GaB3N3P (P-6m2)

This crystal was derived from AlB3N3P (P-6m2; itself made from BN by substitution) by replacing Al by Ga.

Quantum ESPRESSO relaxed the cell in rev-vdW-DF2, with GBRV 1.5 ultrasoft PBE pseudopotentials, cutoffs of 50 Ry for the orbitals and 400 Ry for the density, and Gaussian smearing of 0.02 eV.

Computing times, on virtual CPUs of a shared server
Method | k-points | One run
rev-vdW-DF2 (Quantum ESPRESSO) | 9×9×2 | 4.4 min on 4 CPUs
rSCAN (GPAW) | 9×9×2 | not given
One run is the wall time to compute the 8-atom cell from scratch, at fixed geometry with those k-points, plus any analysis of its bands, orbitals and charges, which differs between methods.

A machine-learned potential finds that this structure, once disturbed, distorts and gains at least 2154 meV per atom. The formation energy's elemental references include orthorhombic P.

Method | Formation energy (eV/atom) | Volume per atom (Å³)
rev-vdW-DF2 | 1.364 | 13.63

It has no band gap in rev-vdW-DF2. The tight-binding model GFN1-xTB has no result, as its cell changes shape by over a third as it relaxes.

In rev-vdW-DF2 it is unstable against its elements.

The crystal is hexagonal (P-6m2). Its primitive cell in fractional coordinates:
a, b, c = 3.096, 3.096, 13.134 Å; α, β, γ = 90°, 90°, 120°
B 0.6667 0.3333 0.7328
B 0.6667 0.3333 0.2672
B 0 0 0.5
N 0 0 0.733
N 0 0 0.267
N 0.3333 0.6667 0.5
Ga 0 0 0
P 0.3333 0.6667 0

Ga has 3 P at 1.79 Å; B has 3 N at 1.79 Å.